Relaxed structures: CoCu

The amount of Fe in CoCu was varied, by putting it in place of one Co atom (site 4 of 4) in cells of 32 and 8 atoms. In each cell the atoms and the lattice relaxed.

CoCu (P3m1), spin-polarized, relaxed in PBEsol:
{"group": "P3m1", "cell": {"a": 2.478, "c": 16.321}, "sites": [["Co", "1a", 0, 0, 0.0003], ["Co", "1a", 0, 0, 0.3619], ["Co", "1b", "1/3", "2/3", 0.1189], ["Co", "1c", "2/3", "1/3", 0.2433], ["Cu", "1a", 0, 0, 0.7448], ["Cu", "1b", "1/3", "2/3", 0.4894], ["Cu", "1b", "1/3", "2/3", 0.8727], ["Cu", "1c", "2/3", "1/3", 0.6171]]}

Fe substituting for Co (site 4 of 4) in CoCu (P3m1), 6.25% Fe, spin-polarized, relaxed in PBEsol:
{"group": "P3m1", "cell": {"a": 4.962, "c": 16.308}, "sites": [["Co", "1b", "1/3", "2/3", 0.1192], ["Co", "1c", "2/3", "1/3", 0.3615], ["Co", "1c", "2/3", "1/3", 0.9997], ["Co", "3d", 0.0012, 0.5006, 0.2433], ["Co", "3d", 0.1666, 0.3332, 0.9999], ["Co", "3d", 0.1673, 0.3345, 0.3629], ["Co", "3d", 0.3358, 0.1679, 0.1183], ["Cu", "1a", 0, 0, 0.6172], ["Cu", "1b", "1/3", "2/3", 0.4903], ["Cu", "1b", "1/3", "2/3", 0.8725], ["Cu", "1c", "2/3", "1/3", 0.7447], ["Cu", "3d", 0.1667, 0.3333, 0.7447], ["Cu", "3d", 0.3333, 0.1666, 0.8724], ["Cu", "3d", 0.3336, 0.1668, 0.4898], ["Cu", "3d", 0.5001, 0.0001, 0.6174], ["Fe", "1a", 0, 0, 0.2429]]}

Fe substituting for Co (site 4 of 4) in CoCu (P3m1), 25% Fe, spin-polarized, relaxed in PBEsol:
8
Lattice="2.4843 0 0 -1.2422 2.1515 0 0 0 16.3442" pbc="T T T"
Co 0 1.434 1.93
Fe 1.242 0.717 3.971
Co 0 0 5.941
Cu 0 1.434 8.009
Cu 1.242 0.717 10.089
Cu 0 0 12.17
Cu 0 1.434 14.258
Co 0 0 16.336
